Relaxed structures: InAl3P4

Biaxial strain was applied to InAl3P4 in the (10-10) plane. Positive strain is tensile. Indices refer to the conventional cell of the ordered crystal (R3m). On the cubic axes of the simpler crystal in which Al and In aren't told apart, (10-10) is of the type {211}. The atoms and the rest of the lattice relaxed, so that the only stress is the imposed one.

InAl3P4 (R3m), relaxed in WC (SIESTA):
{"group": "R3m", "cell": {"a": 3.955, "c": 38.809}, "sites": [["Al", "3a", 0, 0, 0], ["Al", "3a", 0, 0, 0.2526], ["Al", "3a", 0, 0, 0.7476], ["In", "3a", 0, 0, 0.4994], ["P", "3a", 0, 0, 0.1918], ["P", "3a", 0, 0, 0.4336], ["P", "3a", 0, 0, 0.6863], ["P", "3a", 0, 0, 0.9387]]}

InAl3P4 (R3m), -0.75% biaxial strain in the (10-10) plane, relaxed in PBE (VASP):
{"group": "Cm", "cell": {"a": 6.91, "b": 3.939, "c": 13.086, "beta": 99.9}, "sites": [["Al", "2a", 0.0003, 0, 0.9998], ["Al", "2a", 0.2477, 0.5, 0.2417], ["Al", "2a", 0.2527, 0, 0.7573], ["In", "2a", 0.0014, 0.5, 0.5014], ["P", "2a", 0.0609, 0, 0.184], ["P", "2a", 0.066, 0.5, 0.6999], ["P", "2a", 0.3077, 0.5, 0.4244], ["P", "2a", 0.3134, 0, 0.9415]]}

InAl3P4 (R3m), -0.75% biaxial strain in the (10-10) plane, relaxed in WC (SIESTA):
{"group": "Cm", "cell": {"a": 6.888, "b": 3.925, "c": 13.033, "beta": 99.9}, "sites": [["Al", "2a", 0.0003, 0, 0.9996], ["Al", "2a", 0.2477, 0.5, 0.2417], ["Al", "2a", 0.2525, 0, 0.7568], ["In", "2a", 0.0016, 0.5, 0.5016], ["P", "2a", 0.0609, 0, 0.1842], ["P", "2a", 0.0658, 0.5, 0.6997], ["P", "2a", 0.308, 0.5, 0.4248], ["P", "2a", 0.3133, 0, 0.9415]]}

InAl3P4 (R3m), +0.75% biaxial strain in the (10-10) plane, relaxed in PBE (VASP):
{"group": "Cm", "cell": {"a": 6.841, "b": 3.999, "c": 13.293, "beta": 100.11}, "sites": [["Al", "2a", 0.0002, 0, 0.9997], ["Al", "2a", 0.2477, 0.5, 0.2422], ["Al", "2a", 0.2529, 0, 0.7576], ["In", "2a", 0.0003, 0.5, 0.4984], ["P", "2a", 0.1859, 0.5, 0.059], ["P", "2a", 0.1916, 0, 0.5759], ["P", "2a", 0.433, 0, 0.3007], ["P", "2a", 0.4384, 0.5, 0.8165]]}

InAl3P4 (R3m), +0.75% biaxial strain in the (10-10) plane, relaxed in WC (SIESTA):
{"group": "Cm", "cell": {"a": 6.813, "b": 3.985, "c": 13.239, "beta": 100.12}, "sites": [["Al", "2a", 0.0003, 0, 0.9998], ["Al", "2a", 0.2478, 0.5, 0.2427], ["Al", "2a", 0.253, 0, 0.7576], ["In", "2a", 0.0003, 0.5, 0.4981], ["P", "2a", 0.1858, 0.5, 0.0591], ["P", "2a", 0.1915, 0, 0.5755], ["P", "2a", 0.433, 0, 0.301], ["P", "2a", 0.4383, 0.5, 0.8163]]}

InAl3P4 (R3m), +1.5% biaxial strain in the (10-10) plane, relaxed in PBE (VASP):
{"group": "Cm", "cell": {"a": 6.808, "b": 4.029, "c": 13.396, "beta": 100.21}, "sites": [["Al", "2a", 0.0005, 0, 0.9995], ["Al", "2a", 0.2479, 0.5, 0.242], ["Al", "2a", 0.2532, 0, 0.7574], ["In", "2a", 0.0011, 0.5, 0.4983], ["P", "2a", 0.1855, 0.5, 0.0592], ["P", "2a", 0.1912, 0, 0.5761], ["P", "2a", 0.4326, 0, 0.3009], ["P", "2a", 0.438, 0.5, 0.8167]]}

InAl3P4 (R3m), +1.5% biaxial strain in the (10-10) plane, relaxed in WC (SIESTA):
{"group": "Cm", "cell": {"a": 6.778, "b": 4.014, "c": 13.342, "beta": 100.24}, "sites": [["Al", "2a", 0.0007, 0, 0.9996], ["Al", "2a", 0.248, 0.5, 0.2425], ["Al", "2a", 0.2533, 0, 0.7572], ["In", "2a", 0.0011, 0.5, 0.498], ["P", "2a", 0.1854, 0.5, 0.0593], ["P", "2a", 0.1911, 0, 0.5756], ["P", "2a", 0.4325, 0, 0.3013], ["P", "2a", 0.4379, 0.5, 0.8165]]}

InAl3P4 (R3m), +1.5% biaxial strain in the (10-10) plane, other dimensions held, relaxed in PBE (VASP):
{"group": "Cm", "cell": {"a": 6.875, "b": 4.029, "c": 13.382, "beta": 99.86}, "sites": [["Al", "2a", 0.2468, 0.5, 0.2425], ["Al", "2a", 0.2525, 0, 0.7578], ["Al", "2a", 0.4997, 0.5, 0.0004], ["In", "2a", 0.4991, 0, 0.5014], ["P", "2a", 0.0616, 0, 0.1835], ["P", "2a", 0.0674, 0.5, 0.6992], ["P", "2a", 0.3086, 0.5, 0.4241], ["P", "2a", 0.3144, 0, 0.941]]}

InAl3P4 (R3m), +1.5% biaxial strain in the (10-10) plane, other dimensions held, relaxed in WC (SIESTA):
{"group": "Cm", "cell": {"a": 6.85, "b": 4.014, "c": 13.327, "beta": 99.86}, "sites": [["Al", "2a", 0.2467, 0.5, 0.2427], ["Al", "2a", 0.2523, 0, 0.7574], ["Al", "2a", 0.4996, 0.5, 0.0003], ["In", "2a", 0.4991, 0, 0.5017], ["P", "2a", 0.0618, 0, 0.1837], ["P", "2a", 0.0674, 0.5, 0.6988], ["P", "2a", 0.3087, 0.5, 0.4246], ["P", "2a", 0.3144, 0, 0.9408]]}
